Crystal record: AuNiZnGa (P4mm)

AuNiZnGa was built from PtNiZnGa (P4mm) by replacing Pt by Au.

Our DFT code relaxed the cell in r2SCAN, with our DFT code's soft PAW datasets, plane waves to 500 eV, Gaussian smearing of 0.1 eV. A copy was also relaxed with the hybrid HSE06 (our DFT code).

Computing times, on virtual CPUs of a shared AMD EPYC server
Method | k-points | One run
r2SCAN (our DFT code) | 12×12×7 | 47 s on 1 CPU
r2SCAN (VASP) | 12×12×7 | not given
r2SCAN (our DFT code, second run) | 12×12×7 | 25 s on 1 CPU
HSE06 (our DFT code) | 10×10×6 | 36 s on 4 CPUs
PBEsol+DMFT (w2dynamics) | 20×20×10 | not given
One run is the wall time to compute the 4-atom cell from scratch, at fixed geometry with those k-points, plus any analysis of its bands, orbitals and charges, which differs between methods. DMFT's k-points and times are for primitive cells, which can have fewer atoms, and one run covers its bands and all the iterations of its loop.

The properties listed below are for a state with no moment on Ni. The plasma energy is the unscreened one, from the bands' slopes on the Fermi surface, which was sampled on a fine grid of its own, and not on the k-mesh. It is not the plasmon's energy, which is shifted by transitions between bands. Among metals that have been measured, Drude fits to optical data mostly come within 10% of such values for simple and noble metals. They are up to about 40% lower for transition metals and their compounds, and lower still for strongly correlated ones. The mean over directions is a root mean square. Spin-orbit coupling can matter with Au: in tests on metals with 5d elements, it lowered the plasma energy by 5% typically and 17% at most. The product ρλ of resistivity and mean free path follows from the Fermi surface alone, which was sampled on a fine grid of its own, and not on the k-mesh. It assumes one mean free path λ for all electrons, and gives neither ρ nor λ by itself. The smaller it is, the less resistivity a thin film's or wire's surfaces add. As a guide to real films it is rough: among metals that have been measured, fits to resistivity against thickness match it for some, and are larger for most, at times tenfold. The mean over directions is a harmonic one. Spin-orbit coupling can matter with Au: in tests on W and Pt, it raised ρλ by 10 to 25%. HSE06 tends to make a metal's bands too wide and its moments too large, so a GGA is often nearer to measurement.

The crystal is tetragonal (P4mm). Its primitive cell in extended XYZ format, in Å:
4
Lattice="2.9898 0 0 0 2.9898 0 0 0 6.215" pbc="T T T"
Ni 0 0 0.024
Zn 1.495 1.495 4.808
Ga 1.495 1.495 1.258
Au 0 0 3.08

Method | Formation energy (eV/atom) | Volume per atom (Å³) | Drude plasma energy (mean over directions), in eV | Resistivity times mean free path, ρλ (mean over directions), in 10⁻¹⁶ Ω m²
r2SCAN | −0.199 | 13.89 | 7.77 | 8.27
HSE06 | −0.263 | 14.08 | n/a | n/a

It has no band gap in r2SCAN. It has none in HSE06 either. TM in the program VASP has no result, as its relaxation didn't settle in 14 steps. Dynamical mean-field theory (PBEsol+DMFT in w2dynamics; U = 8.5 eV and J = 0.93 eV on Ni d) describes the paramagnet at 600 K. Such results depend on U and J. The paramagnet is a Fermi liquid. It has a mass enhancement of 1.1 and no large unscreened d moment.

At 0 K, PBEsol in our DFT code finds no imaginary vibration at the zone centre, though the machine-learned potential MACE-MPA-0 finds almost no stiffness against one strain.